Relaxed structures: MoPt

Films of MoPt with (100) faces were cut to different thicknesses. Each has the bulk's composition, and bare surfaces. Indices refer to the conventional cell of the ordered crystal (Pmma). On the hexagonal axes of the simpler crystal in which Mo and Pt aren't told apart, (100) is of the type {0001}. The in-plane lattice was held at the bulk's, and all atoms relaxed.

MoPt (Pmma), relaxed in PBE (VASP):
{"group": "Pmma", "cell": {"a": 4.502, "b": 2.749, "c": 4.968}, "sites": [["Mo", "2e", 0.25, 0, 0.1639], ["Pt", "2f", 0.25, 0.5, 0.6648]]}

The (100) surface of MoPt (Pmma), 4.5 Å film, relaxed in PBE (VASP):
4
Lattice="2.7492 0 0 0 4.9675 0 0 0 15.2509" pbc="T T F"
Pt 1.375 3.396 6.453
Mo 0 0.828 6.638
Mo 0 4.14 8.613
Pt 1.375 1.571 8.798

The (100) surface of MoPt (Pmma), 6.8 Å film, relaxed in PBE (VASP):
6
Lattice="2.7492 0 0 0 4.9675 0 0 0 17.5018" pbc="T T F"
Pt 1.375 3.348 6.533
Mo 0 0.755 6.574
Pt 1.375 1.681 8.751
Mo 0 4.164 8.751
Mo 0 0.755 10.928
Pt 1.375 3.348 10.969

The (100) surface of MoPt (Pmma), 9.0 Å film, relaxed in PBE (VASP):
8
Lattice="2.7492 0 0 0 4.9675 0 0 0 19.7527" pbc="T T F"
Pt 1.375 3.368 6.502
Mo 0 0.794 6.582
Mo 0 4.141 8.672
Pt 1.375 1.654 8.775
Pt 1.375 3.313 10.978
Mo 0 0.827 11.081
Mo 0 4.173 13.17
Pt 1.375 1.599 13.251

The (100) surface of MoPt (Pmma), 11.3 Å film, relaxed in PBE (VASP):
10
Lattice="2.7492 0 0 0 4.9675 0 0 0 22.0036" pbc="T T F"
Pt 1.375 3.353 6.525
Mo 0 0.774 6.579
Mo 0 4.156 8.712
Pt 1.375 1.661 8.763
Mo 0 0.805 11.002
Pt 1.375 3.294 11.002
Pt 1.375 1.661 13.24
Mo 0 4.156 13.292
Mo 0 0.774 15.425
Pt 1.375 3.353 15.478
